Relaxed structures: YSi3

In YSi3, every Si atom was replaced by Ga, Ge or Sn. Each began in the structure of YSi3, and the atoms and the lattice relaxed within its symmetry.

YSi3 (I4/mmm), relaxed in r2SCAN:
{"group": "I4/mmm", "cell": {"a": 7.215, "c": 10.856}, "sites": [["Si", "8i", 0, 0.3285, 0], ["Si", "16m", 0.1865, 0.1865, 0.3896], ["Y", "4d", 0, 0.5, 0.25], ["Y", "4e", 0, 0, 0.1701]]}

YSi3 (I4/mmm), relaxed in HSE06:
{"group": "I4/mmm", "cell": {"a": 7.197, "c": 10.815}, "sites": [["Si", "8i", 0, 0.3286, 0], ["Si", "16m", 0.1856, 0.1856, 0.3892], ["Y", "4d", 0, 0.5, 0.25], ["Y", "4e", 0, 0, 0.1694]]}

YSi3 (I4/mmm), relaxed in HISS:
{"group": "I4/mmm", "cell": {"a": 7.168, "c": 10.816}, "sites": [["Si", "8i", 0, 0.3292, 0], ["Si", "16m", 0.1857, 0.1857, 0.3901], ["Y", "4d", 0, 0.5, 0.25], ["Y", "4e", 0, 0, 0.1696]]}

YGa3 (I4/mmm), relaxed in r2SCAN:
{"group": "I4/mmm", "cell": {"a": 7.385, "c": 11.463}, "sites": [["Ga", "8i", 0, 0.3191, 0], ["Ga", "16m", 0.184, 0.184, 0.3751], ["Y", "4d", 0, 0.5, 0.25], ["Y", "4e", 0, 0, 0.1704]]}

YGa3 (I4/mmm), relaxed in PBEsol:
{"group": "I4/mmm", "cell": {"a": 7.316, "c": 11.387}, "sites": [["Ga", "8i", 0, 0.3189, 0], ["Ga", "16m", 0.1848, 0.1848, 0.3726], ["Y", "4d", 0, 0.5, 0.25], ["Y", "4e", 0, 0, 0.1688]]}

YGa3 (I4/mmm), relaxed in HISS:
{"group": "I4/mmm", "cell": {"a": 7.376, "c": 11.482}, "sites": [["Ga", "8i", 0, 0.3183, 0], ["Ga", "16m", 0.1836, 0.1836, 0.3746], ["Y", "4d", 0, 0.5, 0.25], ["Y", "4e", 0, 0, 0.1711]]}

YGe3 (I4/mmm), relaxed in PBEsol:
{"group": "I4/mmm", "cell": {"a": 7.661, "c": 10.65}, "sites": [["Ge", "8i", 0, 0.3191, 0], ["Ge", "16m", 0.1914, 0.1914, 0.3698], ["Y", "4d", 0, 0.5, 0.25], ["Y", "4e", 0, 0, 0.1667]]}

YGe3 (I4/mmm), relaxed in HSE06:
{"group": "I4/mmm", "cell": {"a": 7.722, "c": 10.727}, "sites": [["Ge", "8i", 0, 0.3202, 0], ["Ge", "16m", 0.1913, 0.1913, 0.3717], ["Y", "4d", 0, 0.5, 0.25], ["Y", "4e", 0, 0, 0.1675]]}

YGe3 (I4/mmm), relaxed in HISS:
{"group": "I4/mmm", "cell": {"a": 7.615, "c": 10.892}, "sites": [["Ge", "8i", 0, 0.3247, 0], ["Ge", "16m", 0.1851, 0.1851, 0.3817], ["Y", "4d", 0, 0.5, 0.25], ["Y", "4e", 0, 0, 0.1676]]}

YSn3 (I4/mmm), relaxed in r2SCAN:
{"group": "I4/mmm", "cell": {"a": 8.524, "c": 11.731}, "sites": [["Sn", "8i", 0, 0.3148, 0], ["Sn", "16m", 0.1891, 0.1891, 0.3617], ["Y", "4d", 0, 0.5, 0.25], ["Y", "4e", 0, 0, 0.1599]]}

YSn3 (I4/mmm), relaxed in PBEsol:
{"group": "I4/mmm", "cell": {"a": 8.424, "c": 11.629}, "sites": [["Sn", "8i", 0, 0.3143, 0], ["Sn", "16m", 0.1879, 0.1879, 0.3621], ["Y", "4d", 0, 0.5, 0.25], ["Y", "4e", 0, 0, 0.1597]]}

YSn3 (I4/mmm), relaxed in HISS:
{"group": "I4/mmm", "cell": {"a": 8.472, "c": 11.705}, "sites": [["Sn", "8i", 0, 0.316, 0], ["Sn", "16m", 0.1892, 0.1892, 0.3621], ["Y", "4d", 0, 0.5, 0.25], ["Y", "4e", 0, 0, 0.1598]]}

YGe3 (I4/mmm), held on the lattice of YSi3, relaxed in r2SCAN:
{"group": "I4/mmm", "cell": {"a": 7.216, "c": 10.856}, "sites": [["Ge", "8i", 0, 0.3231, 0], ["Ge", "16m", 0.1856, 0.1856, 0.3799], ["Y", "4d", 0, 0.5, 0.25], ["Y", "4e", 0, 0, 0.165]]}

YGe3 (I4/mmm), held on the lattice of YSi3, relaxed in PBEsol:
{"group": "I4/mmm", "cell": {"a": 7.155, "c": 10.714}, "sites": [["Ge", "8i", 0, 0.3217, 0], ["Ge", "16m", 0.1865, 0.1865, 0.3759], ["Y", "4d", 0, 0.5, 0.25], ["Y", "4e", 0, 0, 0.1644]]}

YGe3 (I4/mmm), held on the lattice of YSi3, relaxed in HISS:
{"group": "I4/mmm", "cell": {"a": 7.169, "c": 10.816}, "sites": [["Ge", "8i", 0, 0.3239, 0], ["Ge", "16m", 0.1851, 0.1851, 0.3812], ["Y", "4d", 0, 0.5, 0.25], ["Y", "4e", 0, 0, 0.1652]]}
